Trigonal Cd6STe5 from first principles

Cd6STe5 was modelled from Zn6STe5 (P3m1; itself made from ZnTe by substitution) by replacing Zn by Cd.

How was it computed?
The geometry is from r2SCAN (VASP, 450 eV cutoff) under symmetry constraints. Single-point runs followed with the hybrid HSE06 (VASP). Values from PBEsol (VASP) follow a separate relaxation.

Computing times, on virtual CPUs of a shared Intel Xeon server
Method | k-points | One run
r2SCAN (VASP) | 6×6×1 | 3.6 min on 4 CPUs
PBEsol (VASP) | 6×6×1 | 2.4 min on 1 CPU
M06-2X (VASP) | 4×4×1 | 8.3 min on 8 CPUs
HSE06 (VASP) | 4×4×1 | 5.7 min on 8 CPUs
One run is the wall time to compute the 12-atom cell from scratch, at fixed geometry with those k-points, plus any analysis of its bands, orbitals and charges, which differs between methods.

Spin-orbit coupling is left out of the properties listed below, though the crystal holds Te. The formation energy's elemental references include the S8 molecule. Optical values are for the mean permittivity over polarisations, from direct transitions, broadened by 0.1 eV or more, and lack excitons, local fields and phonons. They have a k-mesh of their own (8×8×2), which can leave them a few per cent off. For HSE06 they come from the transitions of r2SCAN, all moved by the difference between the direct gaps, which can jump by a few tenths of an eV where that gap changes its k-point or its bands. The onset of absorption is not the band gap. In tests on known crystals, it was typically 23% too low in PBEsol and 8% too low in r2SCAN, but 9% too high with the hybrid HSE06.

Where are the atoms?
The crystal is trigonal (P3m1). Its primitive cell in fractional coordinates:
a, b, c = 4.559, 4.559, 22.373 Å; α, β, γ = 90°, 90°, 120°
S 0 0 0.9606
Cd 0.6667 0.3333 0.9871
Cd 0 0 0.159
Cd 0.6667 0.3333 0.3308
Cd 0 0 0.5027
Cd 0.6667 0.3333 0.6746
Cd 0 0 0.8467
Te 0.6667 0.3333 0.1143
Te 0 0 0.2858
Te 0.6667 0.3333 0.4577
Te 0 0 0.6296
Te 0.6667 0.3333 0.8014

What does the calculation predict?
Property | Method and value
Band gap (eV) | r2SCAN gives 0.80, HSE06 gives 1.20, PBEsol gives 0.33
Formation energy (eV/atom) | r2SCAN gives −0.573, PBEsol gives −0.390
Volume per atom (Å³) | r2SCAN gives 33.56, PBEsol gives 32.57
Onset of strong absorption (10 per μm), in eV | r2SCAN gives 2.64, HSE06 gives 2.94, PBEsol gives 2.26

In r2SCAN the gap is direct; the valence edge is mainly Te p; the conduction edge is mainly Cd s and Te s. M06-2X typically makes a semiconductor's gap 2.3 eV too wide. The hybrid M06-2X in the program VASP disagrees on the band gap, giving 3.46 eV.

What is known of its stability?
At 0 K, PBEsol finds no imaginary vibration at the zone centre.